Computed properties of Nb3VPt6Zn2 (I4mm)

This crystal was built from V2Pt3Zn (P4/mmm) by replacing 75% of the V by Nb in an ordered pattern.

The geometry is from r2SCAN (500 eV cutoff) under symmetry constraints. Values from PBEsol and the machine-learned potential SevenNet-0 follow a separate relaxation.

Computing times, on virtual CPUs of a shared AMD EPYC server
Method | k-points | One run
r2SCAN | 8×8×8 | 2.9 min on 1 CPU
PBEsol | 8×8×8 | 1.8 min on 1 CPU
SevenNet-0 | n/a | under 1 s on 1 CPU
One run is the wall time to compute the 12-atom cell from scratch, at fixed geometry with those k-points, plus any analysis of its bands, orbitals and charges, which differs between methods.

The density of states is a broadened average over interpolated bands, and can be 20% or more from the value at the Fermi level itself.

The crystal is tetragonal (I4mm). Its primitive cell in extended XYZ format, in Å:
12
Lattice="0 -2.8013 2.8013 0 -2.8013 -2.8013 11.5832 2.8013 0" pbc="T T T"
Nb 2.012 0 0
Nb 1.995 -2.801 0
Nb 9.557 -2.801 0
V 9.551 0 0
Zn 5.824 0 0
Zn 5.811 -2.801 0
Pt 11.525 -1.401 1.401
Pt 11.525 -1.401 -1.401
Pt 4.003 -1.401 -1.401
Pt 4.003 -1.401 1.401
Pt 7.639 -1.401 -1.401
Pt 7.639 -1.401 1.401

Property | r2SCAN | PBEsol | SevenNet-0
Formation energy (eV/atom) | −0.678 | −0.640 | −0.565
Volume per atom (Å³) | 15.15 | 14.90 | 15.83
Bulk modulus (GPa) | n/a | 234 | 189
Density of states within 0.4 eV of E_F (states/eV per atom) | 0.51 | 0.54 | n/a
Shear modulus (GPa) | n/a | 110 | 29
Debye temperature from elasticity (K) | n/a | 363 | 191

It has no band gap in r2SCAN, and the states at the Fermi level are mainly Nb d, Pt d and V d.

At 0 K, r2SCAN finds no imaginary vibration at the zone centre. Its r2SCAN energy of mixing from V2Pt3Zn and Nb2Pt3Zn in the P4/mmm structure is +7 meV/atom.